Relaxed structures: CdO

In CdO, one Cd atom in 24 (site 2 of 6) was replaced by Al, Zn or In. All runs used one cell of 48 atoms, in which the atoms and the lattice relaxed.

CdO (P3m1), relaxed in r2SCAN+D3(BJ):
{"group": "P3m1", "cell": {"a": 3.61, "c": 17.142}, "sites": [["Cd", "1a", 0, 0, 0.0007], ["Cd", "1a", 0, 0, 0.3336], ["Cd", "1a", 0, 0, 0.6669], ["Cd", "1b", "1/3", "2/3", 0.1674], ["Cd", "1b", "1/3", "2/3", 0.4998], ["Cd", "1c", "2/3", "1/3", 0.8336], ["O", "1a", 0, 0, 0.2053], ["O", "1a", 0, 0, 0.538], ["O", "1a", 0, 0, 0.8718], ["O", "1b", "1/3", "2/3", 0.0391], ["O", "1b", "1/3", "2/3", 0.3715], ["O", "1c", "2/3", "1/3", 0.7053]]}

Al substituting for Cd (site 2 of 6) in CdO (P3m1), 1 in 24, spin-polarized, relaxed in r2SCAN:
{"group": "P3m1", "cell": {"a": 7.185, "c": 17.169}, "sites": [["Al", "1a", 0, 0, 0.3306], ["Cd", "1a", 0, 0, 0.6685], ["Cd", "1a", 0, 0, 0.9977], ["Cd", "1b", "1/3", "2/3", 0.8321], ["Cd", "1c", "2/3", "1/3", 0.1695], ["Cd", "1c", "2/3", "1/3", 0.5015], ["Cd", "3d", 0.0009, 0.5004, 0.3365], ["Cd", "3d", 0.0014, 0.5007, 0.0026], ["Cd", "3d", 0.0019, 0.501, 0.6619], ["Cd", "3d", 0.1624, 0.3249, 0.4946], ["Cd", "3d", 0.1643, 0.3287, 0.1713], ["Cd", "3d", 0.3369, 0.1684, 0.8319], ["O", "1a", 0, 0, 0.2266], ["O", "1a", 0, 0, 0.5397], ["O", "1a", 0, 0, 0.8701], ["O", "1b", "1/3", "2/3", 0.7039], ["O", "1c", "2/3", "1/3", 0.0425], ["O", "1c", "2/3", "1/3", 0.373], ["O", "3d", 0.0009, 0.5005, 0.8744], ["O", "3d", 0.0016, 0.5008, 0.21], ["O", "3d", 0.0066, 0.5033, 0.5313], ["O", "3d", 0.1389, 0.2777, 0.3629], ["O", "3d", 0.1645, 0.3291, 0.0445], ["O", "3d", 0.3376, 0.1688, 0.7035]]}

Al substituting for Cd (site 2 of 6) in CdO (P3m1), 1 in 24, spin-polarized, relaxed in PBEsol:
{"group": "P3m1", "cell": {"a": 7.15, "c": 17.149}, "sites": [["Al", "1a", 0, 0, 0.3308], ["Cd", "1a", 0, 0, 0.6679], ["Cd", "1a", 0, 0, 0.9977], ["Cd", "1b", "1/3", "2/3", 0.832], ["Cd", "1c", "2/3", "1/3", 0.1688], ["Cd", "1c", "2/3", "1/3", 0.5019], ["Cd", "3d", 0.0002, 0.5001, 0.3359], ["Cd", "3d", 0.0015, 0.5008, 0.0022], ["Cd", "3d", 0.0019, 0.5009, 0.6622], ["Cd", "3d", 0.1628, 0.3256, 0.4945], ["Cd", "3d", 0.1644, 0.3287, 0.1708], ["Cd", "3d", 0.3366, 0.1683, 0.8318], ["O", "1a", 0, 0, 0.2262], ["O", "1a", 0, 0, 0.5394], ["O", "1a", 0, 0, 0.8705], ["O", "1b", "1/3", "2/3", 0.7043], ["O", "1c", "2/3", "1/3", 0.0423], ["O", "1c", "2/3", "1/3", 0.3738], ["O", "3d", 0.0009, 0.5004, 0.8744], ["O", "3d", 0.0014, 0.5007, 0.2098], ["O", "3d", 0.0066, 0.5033, 0.5321], ["O", "3d", 0.1402, 0.2803, 0.3632], ["O", "3d", 0.1647, 0.3293, 0.0444], ["O", "3d", 0.3371, 0.1685, 0.7039]]}

Al substituting for Cd (site 2 of 6) in CdO (P3m1), 1 in 24, spin-polarized, relaxed in r2SCAN+D3(BJ):
{"group": "P3m1", "cell": {"a": 7.164, "c": 17.083}, "sites": [["Al", "1a", 0, 0, 0.3305], ["Cd", "1a", 0, 0, 0.6691], ["Cd", "1a", 0, 0, 0.9974], ["Cd", "1b", "1/3", "2/3", 0.8322], ["Cd", "1c", "2/3", "1/3", 0.1702], ["Cd", "1c", "2/3", "1/3", 0.5016], ["Cd", "3d", 0.0013, 0.5006, 0.0028], ["Cd", "3d", 0.0018, 0.5009, 0.3371], ["Cd", "3d", 0.0021, 0.501, 0.6617], ["Cd", "3d", 0.1622, 0.3244, 0.4946], ["Cd", "3d", 0.1643, 0.3286, 0.1714], ["Cd", "3d", 0.3373, 0.1687, 0.8319], ["O", "1a", 0, 0, 0.2262], ["O", "1a", 0, 0, 0.54], ["O", "1a", 0, 0, 0.8695], ["O", "1b", "1/3", "2/3", 0.7037], ["O", "1c", "2/3", "1/3", 0.0428], ["O", "1c", "2/3", "1/3", 0.3728], ["O", "3d", 0.001, 0.5005, 0.8744], ["O", "3d", 0.0019, 0.501, 0.2102], ["O", "3d", 0.0068, 0.5034, 0.5308], ["O", "3d", 0.1389, 0.2778, 0.3628], ["O", "3d", 0.1644, 0.3288, 0.0443], ["O", "3d", 0.338, 0.169, 0.7033]]}

Zn substituting for Cd (site 2 of 6) in CdO (P3m1), 1 in 24, relaxed in r2SCAN:
{"group": "P3m1", "cell": {"a": 7.203, "c": 17.176}, "sites": [["Cd", "1a", 0, 0, 0.6678], ["Cd", "1a", 0, 0, 0.9996], ["Cd", "1b", "1/3", "2/3", 0.8332], ["Cd", "1c", "2/3", "1/3", 0.1684], ["Cd", "1c", "2/3", "1/3", 0.4996], ["Cd", "3d", 0.0012, 0.5006, 0.6639], ["Cd", "3d", 0.0015, 0.5008, 0.3344], ["Cd", "3d", 0.0015, 0.5008, 0.0027], ["Cd", "3d", 0.1639, 0.3278, 0.4951], ["Cd", "3d", 0.1639, 0.3279, 0.1708], ["Cd", "3d", 0.3356, 0.1678, 0.8332], ["O", "1a", 0, 0, 0.2172], ["O", "1a", 0, 0, 0.5395], ["O", "1a", 0, 0, 0.871], ["O", "1b", "1/3", "2/3", 0.705], ["O", "1c", "2/3", "1/3", 0.0403], ["O", "1c", "2/3", "1/3", 0.3718], ["O", "3d", 0.0004, 0.5002, 0.2066], ["O", "3d", 0.0007, 0.5003, 0.8737], ["O", "3d", 0.0038, 0.5019, 0.5348], ["O", "3d", 0.154, 0.308, 0.3663], ["O", "3d", 0.1654, 0.3307, 0.0423], ["O", "3d", 0.3358, 0.1679, 0.7048], ["Zn", "1a", 0, 0, 0.3322]]}

Zn substituting for Cd (site 2 of 6) in CdO (P3m1), 1 in 24, relaxed in PBEsol:
{"group": "P3m1", "cell": {"a": 7.166, "c": 17.16}, "sites": [["Cd", "1a", 0, 0, 0.6671], ["Cd", "1a", 0, 0, 0.9995], ["Cd", "1b", "1/3", "2/3", 0.8329], ["Cd", "1c", "2/3", "1/3", 0.1682], ["Cd", "1c", "2/3", "1/3", 0.4995], ["Cd", "3d", 0.0011, 0.5005, 0.6638], ["Cd", "3d", 0.0015, 0.5007, 0.0023], ["Cd", "3d", 0.0016, 0.5008, 0.3343], ["Cd", "3d", 0.164, 0.328, 0.1705], ["Cd", "3d", 0.1641, 0.3283, 0.495], ["Cd", "3d", 0.3353, 0.1676, 0.8329], ["O", "1a", 0, 0, 0.2172], ["O", "1a", 0, 0, 0.5393], ["O", "1a", 0, 0, 0.8716], ["O", "1b", "1/3", "2/3", 0.7053], ["O", "1c", "2/3", "1/3", 0.0406], ["O", "1c", "2/3", "1/3", 0.3721], ["O", "3d", 0.0004, 0.5002, 0.2067], ["O", "3d", 0.0006, 0.5003, 0.8739], ["O", "3d", 0.0038, 0.5019, 0.5352], ["O", "3d", 0.1541, 0.3083, 0.3665], ["O", "3d", 0.1655, 0.3309, 0.0425], ["O", "3d", 0.3355, 0.1678, 0.7051], ["Zn", "1a", 0, 0, 0.3323]]}

Zn substituting for Cd (site 2 of 6) in CdO (P3m1), 1 in 24, relaxed in r2SCAN+D3(BJ):
{"group": "P3m1", "cell": {"a": 7.184, "c": 17.086}, "sites": [["Cd", "1a", 0, 0, 0.6682], ["Cd", "1a", 0, 0, 0.9994], ["Cd", "1b", "1/3", "2/3", 0.8334], ["Cd", "1c", "2/3", "1/3", 0.1687], ["Cd", "1c", "2/3", "1/3", 0.4997], ["Cd", "3d", 0.0013, 0.5006, 0.6639], ["Cd", "3d", 0.0015, 0.5008, 0.0029], ["Cd", "3d", 0.0018, 0.5009, 0.3346], ["Cd", "3d", 0.1638, 0.3275, 0.4952], ["Cd", "3d", 0.1639, 0.3278, 0.1709], ["Cd", "3d", 0.3358, 0.1679, 0.8333], ["O", "1a", 0, 0, 0.217], ["O", "1a", 0, 0, 0.5396], ["O", "1a", 0, 0, 0.8706], ["O", "1b", "1/3", "2/3", 0.7048], ["O", "1c", "2/3", "1/3", 0.0403], ["O", "1c", "2/3", "1/3", 0.3717], ["O", "3d", 0.0006, 0.5003, 0.2065], ["O", "3d", 0.0007, 0.5004, 0.8736], ["O", "3d", 0.0039, 0.502, 0.5345], ["O", "3d", 0.1539, 0.3078, 0.3661], ["O", "3d", 0.1653, 0.3306, 0.0422], ["O", "3d", 0.3361, 0.168, 0.7047], ["Zn", "1a", 0, 0, 0.3322]]}

In substituting for Cd (site 2 of 6) in CdO (P3m1), 1 in 24, relaxed in r2SCAN:
{"group": "P3m1", "cell": {"a": 7.236, "c": 17.262}, "sites": [["Cd", "1a", 0, 0, 0.6666], ["Cd", "1a", 0, 0, 0.9982], ["Cd", "1b", "1/3", "2/3", 0.8327], ["Cd", "1c", "2/3", "1/3", 0.1666], ["Cd", "1c", "2/3", "1/3", 0.5011], ["Cd", "3d", 0.0003, 0.5001, 0.6665], ["Cd", "3d", 0.1667, 0.3334, 0.5014], ["Cd", "3d", 0.1674, 0.3349, 0.1665], ["Cd", "3d", 0.3341, 0.167, 0.8324], ["Cd", "3d", 0.5, 0, 0.9997], ["Cd", "3d", 0.5011, 0.0021, 0.3337], ["In", "1a", 0, 0, 0.3341], ["O", "1a", 0, 0, 0.2135], ["O", "1a", 0, 0, 0.5369], ["O", "1a", 0, 0, 0.8709], ["O", "1b", "1/3", "2/3", 0.7049], ["O", "1c", "2/3", "1/3", 0.0398], ["O", "1c", "2/3", "1/3", 0.3729], ["O", "3d", 0.0001, 0.5, 0.872], ["O", "3d", 0.0004, 0.5002, 0.2071], ["O", "3d", 0.0011, 0.5005, 0.537], ["O", "3d", 0.1589, 0.3178, 0.3702], ["O", "3d", 0.166, 0.332, 0.0403], ["O", "3d", 0.3335, 0.1668, 0.7045]]}

In substituting for Cd (site 2 of 6) in CdO (P3m1), 1 in 24, relaxed in PBEsol:
{"group": "P3m1", "cell": {"a": 7.201, "c": 17.234}, "sites": [["Cd", "1a", 0, 0, 0.6665], ["Cd", "1a", 0, 0, 0.9982], ["Cd", "1b", "1/3", "2/3", 0.8326], ["Cd", "1c", "2/3", "1/3", 0.1661], ["Cd", "1c", "2/3", "1/3", 0.5011], ["Cd", "3d", 0, 0.5, 0.9995], ["Cd", "3d", 0.0003, 0.5001, 0.6664], ["Cd", "3d", 0.1668, 0.3335, 0.5013], ["Cd", "3d", 0.1675, 0.335, 0.1662], ["Cd", "3d", 0.334, 0.167, 0.8323], ["Cd", "3d", 0.5012, 0.0025, 0.3333], ["In", "1a", 0, 0, 0.3339], ["O", "1a", 0, 0, 0.213], ["O", "1a", 0, 0, 0.5372], ["O", "1a", 0, 0, 0.8711], ["O", "1b", "1/3", "2/3", 0.7051], ["O", "1c", "2/3", "1/3", 0.0397], ["O", "1c", "2/3", "1/3", 0.3733], ["O", "3d", 0.0001, 0.5, 0.8721], ["O", "3d", 0.0002, 0.5001, 0.207], ["O", "3d", 0.001, 0.5005, 0.5374], ["O", "3d", 0.1597, 0.3194, 0.3705], ["O", "3d", 0.166, 0.3321, 0.0403], ["O", "3d", 0.3334, 0.1667, 0.7048]]}

In substituting for Cd (site 2 of 6) in CdO (P3m1), 1 in 24, relaxed in r2SCAN+D3(BJ):
{"group": "P3m1", "cell": {"a": 7.217, "c": 17.171}, "sites": [["Cd", "1a", 0, 0, 0.6667], ["Cd", "1a", 0, 0, 0.9982], ["Cd", "1b", "1/3", "2/3", 0.8328], ["Cd", "1c", "2/3", "1/3", 0.1668], ["Cd", "1c", "2/3", "1/3", 0.5012], ["Cd", "3d", 0.0003, 0.5001, 0.6666], ["Cd", "3d", 0.1668, 0.3335, 0.5016], ["Cd", "3d", 0.1674, 0.3348, 0.1666], ["Cd", "3d", 0.3341, 0.1671, 0.8325], ["Cd", "3d", 0.5, 0.0001, 0.9999], ["Cd", "3d", 0.5009, 0.0019, 0.334], ["In", "1a", 0, 0, 0.3343], ["O", "1a", 0, 0, 0.2134], ["O", "1a", 0, 0, 0.5367], ["O", "1a", 0, 0, 0.8705], ["O", "1b", "1/3", "2/3", 0.7047], ["O", "1c", "2/3", "1/3", 0.0397], ["O", "1c", "2/3", "1/3", 0.3728], ["O", "3d", 0.0001, 0.5, 0.8718], ["O", "3d", 0.0005, 0.5002, 0.2071], ["O", "3d", 0.001, 0.5005, 0.5368], ["O", "3d", 0.159, 0.318, 0.3701], ["O", "3d", 0.1659, 0.3319, 0.0401], ["O", "3d", 0.3335, 0.1667, 0.7043]]}
